Relaxed structures: Hf3ZrO8

Biaxial strain was applied to Hf3ZrO8 in the (100) plane. Positive strain is tensile. The atoms and the rest of the lattice relaxed, so that the only stress is the imposed one.

Hf3ZrO8 (P-4m2), -2% biaxial strain in the (100) plane, relaxed in r2SCAN (VASP):
{"group": "Pmm2", "cell": {"a": 3.5, "b": 3.629, "c": 10.167}, "sites": [["Hf", "1a", 0, 0, 0.0011], ["Hf", "1d", 0.5, 0.5, 0.2478], ["Hf", "1d", 0.5, 0.5, 0.7497], ["O", "1b", 0, 0.5, 0.1006], ["O", "1b", 0, 0.5, 0.3516], ["O", "1b", 0, 0.5, 0.6029], ["O", "1b", 0, 0.5, 0.8535], ["O", "1c", 0.5, 0, 0.1485], ["O", "1c", 0.5, 0, 0.3951], ["O", "1c", 0.5, 0, 0.6506], ["O", "1c", 0.5, 0, 0.8976], ["Zr", "1a", 0, 0, 0.501]]}

Hf3ZrO8 (P-4m2), -2% biaxial strain in the (100) plane, relaxed in PBE (VASP):
{"group": "Pmm2", "cell": {"a": 3.525, "b": 3.655, "c": 10.274}, "sites": [["Hf", "1a", 0, 0, 0.0012], ["Hf", "1d", 0.5, 0.5, 0.2479], ["Hf", "1d", 0.5, 0.5, 0.7494], ["O", "1b", 0, 0.5, 0.0995], ["O", "1b", 0, 0.5, 0.3505], ["O", "1b", 0, 0.5, 0.6013], ["O", "1b", 0, 0.5, 0.8521], ["O", "1c", 0.5, 0, 0.1498], ["O", "1c", 0.5, 0, 0.3969], ["O", "1c", 0.5, 0, 0.6515], ["O", "1c", 0.5, 0, 0.8988], ["Zr", "1a", 0, 0, 0.5011]]}

Hf3ZrO8 (P-4m2), -1% biaxial strain in the (100) plane, relaxed in r2SCAN (VASP):
{"group": "Pmm2", "cell": {"a": 3.536, "b": 3.6, "c": 10.27}, "sites": [["Hf", "1a", 0, 0, 0.0006], ["Hf", "1d", 0.5, 0.5, 0.2483], ["Hf", "1d", 0.5, 0.5, 0.7503], ["O", "1b", 0, 0.5, 0.0993], ["O", "1b", 0, 0.5, 0.3491], ["O", "1b", 0, 0.5, 0.6016], ["O", "1b", 0, 0.5, 0.8511], ["O", "1c", 0.5, 0, 0.1498], ["O", "1c", 0.5, 0, 0.3975], ["O", "1c", 0.5, 0, 0.6519], ["O", "1c", 0.5, 0, 0.9], ["Zr", "1a", 0, 0, 0.5006]]}

Hf3ZrO8 (P-4m2), -1% biaxial strain in the (100) plane, relaxed in PBE (VASP):
{"group": "Pmm2", "cell": {"a": 3.561, "b": 3.626, "c": 10.379}, "sites": [["Hf", "1a", 0, 0, 0.0007], ["Hf", "1d", 0.5, 0.5, 0.2484], ["Hf", "1d", 0.5, 0.5, 0.75], ["O", "1b", 0, 0.5, 0.0982], ["O", "1b", 0, 0.5, 0.348], ["O", "1b", 0, 0.5, 0.6], ["O", "1b", 0, 0.5, 0.8498], ["O", "1c", 0.5, 0, 0.151], ["O", "1c", 0.5, 0, 0.3992], ["O", "1c", 0.5, 0, 0.6528], ["O", "1c", 0.5, 0, 0.9011], ["Zr", "1a", 0, 0, 0.5006]]}

Hf3ZrO8 (P-4m2), +1% biaxial strain in the (100) plane, relaxed in r2SCAN (VASP):
{"group": "Pmm2", "cell": {"a": 3.544, "b": 3.607, "c": 10.478}, "sites": [["Hf", "1a", 0, 0, 0.0008], ["Hf", "1d", 0.5, 0.5, 0.2481], ["Hf", "1d", 0.5, 0.5, 0.7502], ["O", "1b", 0, 0.5, 0.096], ["O", "1b", 0, 0.5, 0.3454], ["O", "1b", 0, 0.5, 0.5985], ["O", "1b", 0, 0.5, 0.8476], ["O", "1c", 0.5, 0, 0.153], ["O", "1c", 0.5, 0, 0.401], ["O", "1c", 0.5, 0, 0.6552], ["O", "1c", 0.5, 0, 0.9035], ["Zr", "1a", 0, 0, 0.5007]]}

Hf3ZrO8 (P-4m2), +1% biaxial strain in the (100) plane, relaxed in PBE (VASP):
{"group": "Pmm2", "cell": {"a": 3.569, "b": 3.633, "c": 10.588}, "sites": [["Hf", "1a", 0, 0, 0.0008], ["Hf", "1d", 0.5, 0.5, 0.2482], ["Hf", "1d", 0.5, 0.5, 0.7499], ["O", "1b", 0, 0.5, 0.095], ["O", "1b", 0, 0.5, 0.3444], ["O", "1b", 0, 0.5, 0.5968], ["O", "1b", 0, 0.5, 0.8463], ["O", "1c", 0.5, 0, 0.1542], ["O", "1c", 0.5, 0, 0.4028], ["O", "1c", 0.5, 0, 0.6561], ["O", "1c", 0.5, 0, 0.9047], ["Zr", "1a", 0, 0, 0.5008]]}

Hf3ZrO8 (P-4m2), +2% biaxial strain in the (100) plane, relaxed in r2SCAN (VASP):
{"group": "Pmm2", "cell": {"a": 3.517, "b": 3.643, "c": 10.582}, "sites": [["Hf", "1a", 0, 0, 0.0017], ["Hf", "1d", 0.5, 0.5, 0.247], ["Hf", "1d", 0.5, 0.5, 0.7492], ["O", "1b", 0, 0.5, 0.0943], ["O", "1b", 0, 0.5, 0.3438], ["O", "1b", 0, 0.5, 0.5967], ["O", "1b", 0, 0.5, 0.846], ["O", "1c", 0.5, 0, 0.1548], ["O", "1c", 0.5, 0, 0.4026], ["O", "1c", 0.5, 0, 0.657], ["O", "1c", 0.5, 0, 0.9052], ["Zr", "1a", 0, 0, 0.5016]]}

Hf3ZrO8 (P-4m2), +2% biaxial strain in the (100) plane, relaxed in PBE (VASP):
{"group": "Pmm2", "cell": {"a": 3.541, "b": 3.669, "c": 10.693}, "sites": [["Hf", "1a", 0, 0, 0.0019], ["Hf", "1d", 0.5, 0.5, 0.247], ["Hf", "1d", 0.5, 0.5, 0.7488], ["O", "1b", 0, 0.5, 0.0933], ["O", "1b", 0, 0.5, 0.3427], ["O", "1b", 0, 0.5, 0.5951], ["O", "1b", 0, 0.5, 0.8446], ["O", "1c", 0.5, 0, 0.156], ["O", "1c", 0.5, 0, 0.4046], ["O", "1c", 0.5, 0, 0.6579], ["O", "1c", 0.5, 0, 0.9064], ["Zr", "1a", 0, 0, 0.5018]]}

Hf3ZrO8 (P-4m2), +2% biaxial strain in the (100) plane, other dimensions held, relaxed in r2SCAN (VASP):
{"group": "Pmm2", "cell": {"a": 3.571, "b": 3.643, "c": 10.582}, "sites": [["Hf", "1a", 0, 0, 0.001], ["Hf", "1d", 0.5, 0.5, 0.2478], ["Hf", "1d", 0.5, 0.5, 0.75], ["O", "1b", 0, 0.5, 0.0935], ["O", "1b", 0, 0.5, 0.3426], ["O", "1b", 0, 0.5, 0.5959], ["O", "1b", 0, 0.5, 0.8448], ["O", "1c", 0.5, 0, 0.1555], ["O", "1c", 0.5, 0, 0.4038], ["O", "1c", 0.5, 0, 0.6577], ["O", "1c", 0.5, 0, 0.9063], ["Zr", "1a", 0, 0, 0.501]]}

Hf3ZrO8 (P-4m2), +2% biaxial strain in the (100) plane, other dimensions held, relaxed in PBE (VASP):
{"group": "Pmm2", "cell": {"a": 3.597, "b": 3.669, "c": 10.693}, "sites": [["Hf", "1a", 0, 0, 0.0011], ["Hf", "1d", 0.5, 0.5, 0.2479], ["Hf", "1d", 0.5, 0.5, 0.7497], ["O", "1b", 0, 0.5, 0.0924], ["O", "1b", 0, 0.5, 0.3415], ["O", "1b", 0, 0.5, 0.5942], ["O", "1b", 0, 0.5, 0.8434], ["O", "1c", 0.5, 0, 0.1568], ["O", "1c", 0.5, 0, 0.4057], ["O", "1c", 0.5, 0, 0.6587], ["O", "1c", 0.5, 0, 0.9076], ["Zr", "1a", 0, 0, 0.5011]]}
